Crystal record: C7H7ClN2O (P-1)

This crystal was built from C7H7BrN2O (P-1) by replacing Br by Cl.

How was it computed?
Our DFT code relaxed the cell in r2SCAN+D3(BJ), with our DFT code's soft PAW datasets, plane waves to 500 eV, Gaussian smearing of 0.02 eV. That geometry also served for the hybrid HSE06+D3(BJ) (VASP).

Computing times, on virtual CPUs of a shared AMD EPYC server
Method | k-points | One run
r2SCAN+D3(BJ) (our DFT code) | 3×3×3 | 49 s on 1 CPU
RS-DDH (VASP) | 2×2×2 | not given
HSE06+D3(BJ) (VASP) | 3×3×3 | not given
One run is the wall time to compute the 36-atom cell from scratch, at fixed geometry with those k-points, plus any analysis of its bands, orbitals and charges, which differs between methods. One run of RS-DDH (VASP) leaves out the run for its permittivity. Semilocal runs correct the energies, forces and stresses of HSE06+D3(BJ) (VASP) for a coarse k-mesh, and a single run's time leaves them out.

The formation energy's elemental references include diamond-cubic C. The HSE06+D3(BJ) k-mesh is coarse, which can put its gap about 0.05 eV off.

Where are the atoms?
Triclinic, P-1 (No. 2), with a = 6.998 Å, b = 7.573 Å, c = 8.173 Å, α = 64.9°, β = 66.3°, γ = 70.8°
H 2i (0.114, 0.317, 0.089), 2i (0.140, 0.306, 0.390), 2i (0.721, 0.013, 0.391), 2i (0.624, 0.324, 0.470), 2i (0.267, 0.554, 0.307), 2i (0.531, 0.601, 0.183), 2i (0.205, 0.086, 0.883)
C 2i (0.237, 0.004, 0.151), 2i (0.176, 0.181, 0.187), 2i (0.192, 0.172, 0.354), 2i (0.732, 0.006, 0.521), 2i (0.677, 0.179, 0.562), 2i (0.362, 0.667, 0.206), 2i (0.309, 0.769, 0.020)
N 2i (0.306, 0.831, 0.276), 2i (0.240, 0.968, 0.000)
O 2i (0.673, 0.304, 0.092)
Cl 2i (0.164, 0.361, 0.692)

What is known of its stability?
At 0 K, rVV10 in our DFT code finds no imaginary vibration at the zone centre.

What does the calculation predict?
Property | r2SCAN+D3(BJ) | HSE06+D3(BJ)
Band gap (eV) | 2.97 | 3.76
Formation energy (eV/atom) | −0.273 | n/a
Volume per atom (Å³) | 9.80 | n/a
Bulk modulus (GPa) | 15 | n/a

In r2SCAN+D3(BJ) the gap is nearly direct; the valence edge is mainly C p and Cl p; the conduction edge is mainly C p and N p. The hybrid RS-DDH in the program VASP disagrees on the band gap, giving 5.07 eV. The machine-learned potential MACE-MPA-0+D3(BJ) has no result, as it relaxes the crystal to another structure.